Magnetic moments of LaFe4Al8 (I4/mmm)

The starting structure is Materials Project mp-977054.

Method
VASP relaxed the atoms and the lattice in PBE, with PBE PAW potentials (Al, Fe_pv, La), a 520 eV cutoff, Gaussian smearing of 0.1 eV and 6×6×6 k-points along the computed cell's own vectors. The spins are collinear and spin–orbit coupling is left out, so no moment has an orbital part. An atom's moment is the part within a sphere round it, so the atoms' moments needn't add up to the cell's. In a test, such moments on V to Ni lay typically 0.2 to 0.4 μB from measured ordered moments. In a test, a search of spin orders like the one below ended with antiparallel spins for three in four known antiferromagnets, and with parallel ones for seven in eight ferromagnets.

Computing times, on virtual CPUs of a shared server
Method | k-points | Work | Runs | Total CPU time
PBE (VASP) | 6×6×6 | 1 cell of 13 atoms, relaxed | 6 | 4.2 h
A total includes any relaxation, mostly from another method's geometry, and further runs for band edges, spin states, other properties or references, whose cells and meshes can differ.

The PBE formation energy is against the pure elements, each relaxed by the same method, and has no fitted corrections. In a test on known compounds, such values lay typically 0.05 eV per atom from measured enthalpies, and over 0.18 in one case of ten. It doesn't show whether the crystal is stable against other compounds.

Structure
The crystal is tetragonal, I4/mmm (No. 139), with a = 8.841 Å, c = 5.042 Å. These and the sites are of the conventional cell, and the computed one has 13 atoms.

Element | Site | Position | Spin moment in PBE (μB)
Al | 8j | 0, 0.2268, 1/2 | −0.02
Al | 8i | 0, 0.3439, 0 | −0.02
Fe | 8f | 1/4, 1/4, 1/4 | 1.57
La | 2a | 0, 0, 0 | −0.05

Results
Net spin moment of the 13-atom cell: PBE gives 5.80 μB
Formation energy: PBE gives −0.388 eV/atom
Volume: PBE gives 15.16 Å³ per atom

In PBE the state given has parallel spins, and no gap or one of under 0.1 eV. Its spins started with sizes of 3 μB on Fe. The crystal was first relaxed from a start with parallel spins, and two other patterns of signs were then tried at that geometry. The first state is the one given. The nearest other had antiparallel spins that cancel, and lay 4 meV per atom of Fe above it. So small a difference leaves the true order open. The relaxation kept the symmetry of the atoms and their starting spins. Any distortions of under 0.02 Å were then averaged out.